Computed properties of Fe7Pt (Cmmm)

Fe7Pt was derived from Fe7Co (Cmmm; itself made from Fe by substitution) by replacing Co by Pt.

The geometry is from PBE (VASP, 500 eV cutoff) under symmetry constraints. Single-point runs followed with SCAN (VASP). Values from the machine-learned potential PET-OMat-S follow a separate relaxation.

Computing times, on virtual CPUs of a shared server
Method | k-points | One run
PBE (VASP) | 17×17×3 | 2.8 min on 16 CPUs
SCAN (VASP) | 17×17×3 | 9 min on 16 CPUs
PET-OMat-S | n/a | under 1 s on 1 CPU
One run is the wall time to compute the 8-atom cell from scratch, at fixed geometry with those k-points, plus any analysis of its bands, orbitals and charges, which differs between methods.

The density of states is a broadened average over interpolated bands, and can be 20% or more from the value at the Fermi level itself. The spins were started parallel, and another order may lie lower.

The crystal is orthorhombic (Cmmm). Its primitive cell in extended XYZ format, in Å:
8
Lattice="-2.1048 0 1.4527 2.1048 0 1.4527 0 16.1407 0" pbc="T T T"
Fe 0 2.209 1.453
Fe 0 4.168 0
Fe 0 6.128 1.453
Fe 0 8.07 0
Fe 0 10.013 1.453
Fe 0 11.973 0
Fe 0 13.931 1.453
Pt 0 0 0

At 0 K, PET-OMat-S finds it unstable against strain. In PBE it is unstable against its elements.

Property | PBE | PET-OMat-S | SCAN
Formation energy (eV/atom) | 0.030 | 0.020 | n/a
Spin moment per atom (μB) | 2.17 | n/a | 2.41
Volume per atom (Å³) | 12.34 | 12.35 | n/a
Density of states at E_F (states/eV per atom) | 0.91 | n/a | 0.73

It has no band gap in PBE, and the states at the Fermi level are mainly Fe d.